Relaxed structures: HfZrS4

The amount of Bi in HfZrS4 was varied, by putting it in place of one Zr atom in cells of 36 and 24 atoms. In each cell the atoms and the lattice relaxed.

HfZrS4 (C2/m), relaxed in r2SCAN+D3(BJ) (VASP):
{"group": "C2/m", "cell": {"a": 13.295, "b": 3.645, "c": 6.313, "beta": 118.34}, "sites": [["Hf", "2d", 0, 0.5, 0.5], ["S", "4i", 0.1225, 0, 0.786], ["S", "4i", 0.1231, 0.5, 0.293], ["Zr", "2a", 0, 0, 0]]}

Bi substituting for Zr in HfZrS4 (C2/m), 16.7% Bi, relaxed in r2SCAN+D3(BJ) (VASP) (doubtful: two programs disagree under rev-vdW-DF2):
{"group": "C2/m", "cell": {"a": 13.192, "b": 11.046, "c": 12.765, "beta": 119.18}, "sites": [["Bi", "2a", 0, 0, 0], ["Hf", "4i", 0.0018, 0.5, 0.7499], ["Hf", "8j", 0.0002, 0.1674, 0.7492], ["S", "4i", 0.1224, 0.5, 0.1483], ["S", "4i", 0.1234, 0, 0.3948], ["S", "4i", 0.1248, 0.5, 0.648], ["S", "4i", 0.1268, 0, 0.8812], ["S", "8j", 0.1226, 0.3361, 0.395], ["S", "8j", 0.1238, 0.1676, 0.6444], ["S", "8j", 0.1244, 0.3332, 0.8938], ["S", "8j", 0.1274, 0.1801, 0.1571], ["Zr", "2c", 0, 0, 0.5], ["Zr", "4g", 0, 0.3343, 0], ["Zr", "4h", 0, 0.3333, 0.5]]}

Bi substituting for Zr in HfZrS4 (C2/m), 16.7% Bi, relaxed in rev-vdW-DF2 (VASP) (doubtful: two programs disagree under rev-vdW-DF2):
{"group": "C2/m", "cell": {"a": 13.14, "b": 11.018, "c": 12.73, "beta": 119.18}, "sites": [["Bi", "2a", 0, 0, 0], ["Hf", "4i", 0.0018, 0.5, 0.7496], ["Hf", "8j", 0.0001, 0.1676, 0.749], ["S", "4i", 0.1247, 0.5, 0.1491], ["S", "4i", 0.1256, 0, 0.396], ["S", "4i", 0.1269, 0.5, 0.6489], ["S", "4i", 0.1296, 0, 0.8817], ["S", "8j", 0.125, 0.3364, 0.3965], ["S", "8j", 0.1261, 0.1676, 0.645], ["S", "8j", 0.1265, 0.333, 0.8951], ["S", "8j", 0.1301, 0.1811, 0.1587], ["Zr", "2c", 0, 0, 0.5], ["Zr", "4g", 0, 0.3348, 0], ["Zr", "4h", 0, 0.3331, 0.5]]}

Bi substituting for Zr in HfZrS4 (C2/m), 25% Bi, spin-polarized, relaxed in r2SCAN+D3(BJ) (VASP):
{"group": "C2/m", "cell": {"a": 12.75, "b": 7.354, "c": 13.349, "beta": 118.51}, "sites": [["Bi", "2a", 0, 0, 0], ["Hf", "4e", 0.25, 0.25, 0], ["Hf", "4i", 0.2499, 0.5, 0.5], ["S", "4i", 0.1073, 0.5, 0.8782], ["S", "4i", 0.1129, 0, 0.8746], ["S", "4i", 0.1457, 0.5, 0.6215], ["S", "4i", 0.1457, 0, 0.6214], ["S", "8j", 0.1078, 0.25, 0.3791], ["S", "8j", 0.1519, 0.2611, 0.1261], ["Zr", "2b", 0, 0.5, 0], ["Zr", "4h", 0, 0.2503, 0.5]]}

Bi substituting for Zr in HfZrS4 (C2/m), 25% Bi, spin-polarized, relaxed in rev-vdW-DF2 (VASP):
{"group": "C2/m", "cell": {"a": 12.749, "b": 7.354, "c": 13.221, "beta": 118.83}, "sites": [["Bi", "2a", 0, 0, 0], ["Hf", "4e", 0.25, 0.25, 0], ["Hf", "4i", 0.2498, 0, 0.4998], ["S", "4i", 0.0225, 0, 0.3757], ["S", "4i", 0.0228, 0.5, 0.376], ["S", "4i", 0.2304, 0.5, 0.1249], ["S", "4i", 0.2414, 0, 0.1287], ["S", "8j", 0.0248, 0.2637, 0.8706], ["S", "8j", 0.2299, 0.2499, 0.6237], ["Zr", "2b", 0, 0.5, 0], ["Zr", "4h", 0, 0.2497, 0.5]]}
